Relaxed structures: SrO4

In SrO4, every Sr atom was replaced by Mg or Ba. Each began in the structure of SrO4, and the atoms and the lattice relaxed within its symmetry.

SrO4 (P2/m), relaxed in r2SCAN (VASP) (doubtful):
{"group": "P2/m", "cell": {"a": 3.456, "b": 3.505, "c": 6.151, "beta": 95.2}, "sites": [["O", "2m", 0.1319, 0, 0.4365], ["O", "2n", 0.479, 0.5, 0.8793], ["Sr", "1a", 0, 0, 0]]}

SrO4 (P2/m), relaxed in PBEsol (VASP):
{"group": "P2/m", "cell": {"a": 3.425, "b": 3.496, "c": 6.123, "beta": 94.15}, "sites": [["O", "2m", 0.1344, 0, 0.4355], ["O", "2n", 0.4826, 0.5, 0.8798], ["Sr", "1a", 0, 0, 0]]}

SrO4 (P2/m), relaxed in BEEF-vdW (VASP):
{"group": "P2/m", "cell": {"a": 3.535, "b": 3.543, "c": 6.511, "beta": 96.17}, "sites": [["O", "2m", 0.1246, 0, 0.4376], ["O", "2n", 0.4765, 0.5, 0.8843], ["Sr", "1a", 0, 0, 0]]}

SrO4 (P2/m), relaxed in LDA (SIESTA):
{"group": "P2/m", "cell": {"a": 3.4, "b": 3.457, "c": 5.864, "beta": 93.48}, "sites": [["O", "2m", 0.1424, 0, 0.436], ["O", "2n", 0.4849, 0.5, 0.8751], ["Sr", "1a", 0, 0, 0]]}

MgO4 (P2/m), unstable to distortion according to a learned potential, relaxed in r2SCAN (VASP) (doubtful):
{"group": "P2/m", "cell": {"a": 2.893, "b": 2.805, "c": 6.95, "beta": 96.84}, "sites": [["Mg", "1a", 0, 0, 0], ["O", "2m", 0.135, 0, 0.4382], ["O", "2n", 0.4717, 0.5, 0.1092]]}

MgO4 (P2/m), unstable to distortion according to a learned potential, relaxed in PBEsol (VASP):
{"group": "P2/m", "cell": {"a": 2.908, "b": 2.816, "c": 7.076, "beta": 96.48}, "sites": [["Mg", "1a", 0, 0, 0], ["O", "2m", 0.1372, 0, 0.4398], ["O", "2n", 0.4683, 0.5, 0.1067]]}

MgO4 (P2/m), unstable to distortion according to a learned potential, relaxed in BEEF-vdW (VASP):
{"group": "P2/m", "cell": {"a": 2.969, "b": 2.873, "c": 7.549, "beta": 96.18}, "sites": [["Mg", "1a", 0, 0, 0], ["O", "2m", 0.1319, 0, 0.442], ["O", "2n", 0.4581, 0.5, 0.1007]]}

MgO4 (P2/m), unstable to distortion according to a learned potential, relaxed in LDA (SIESTA) (doubtful: it relaxed to a cell whose proportions differ from the given one's by over 8%):
{"group": "P2/m", "cell": {"a": 2.95, "b": 2.823, "c": 6.13, "beta": 98.48}, "sites": [["Mg", "1a", 0, 0, 0], ["O", "2m", 0.1345, 0, 0.4317], ["O", "2n", 0.4615, 0.5, 0.1203]]}

BaO4 (P2/m), held on the lattice of SrO4, relaxed in r2SCAN (VASP) (doubtful):
{"group": "P2/m", "cell": {"a": 3.456, "b": 3.505, "c": 6.15, "beta": 95.18}, "sites": [["Ba", "1a", 0, 0, 0], ["O", "2m", 0.1426, 0, 0.4438], ["O", "2n", 0.4805, 0.5, 0.8798]]}

BaO4 (P2/m), held on the lattice of SrO4, relaxed in PBEsol (VASP):
{"group": "P2/m", "cell": {"a": 3.425, "b": 3.496, "c": 6.124, "beta": 94.18}, "sites": [["Ba", "1a", 0, 0, 0], ["O", "2m", 0.1428, 0, 0.4412], ["O", "2n", 0.484, 0.5, 0.8805]]}

BaO4 (P2/m), held on the lattice of SrO4, relaxed in BEEF-vdW (VASP):
{"group": "P2/m", "cell": {"a": 3.534, "b": 3.543, "c": 6.516, "beta": 96.21}, "sites": [["Ba", "1a", 0, 0, 0], ["O", "2m", 0.1321, 0, 0.4423], ["O", "2n", 0.4765, 0.5, 0.8849]]}

BaO4 (P2/m), held on the lattice of SrO4, relaxed in LDA (SIESTA):
{"group": "P2/m", "cell": {"a": 3.4, "b": 3.457, "c": 5.865, "beta": 93.55}, "sites": [["Ba", "1a", 0, 0, 0], ["O", "2m", 0.1528, 0, 0.4445], ["O", "2n", 0.4873, 0.5, 0.8755]]}
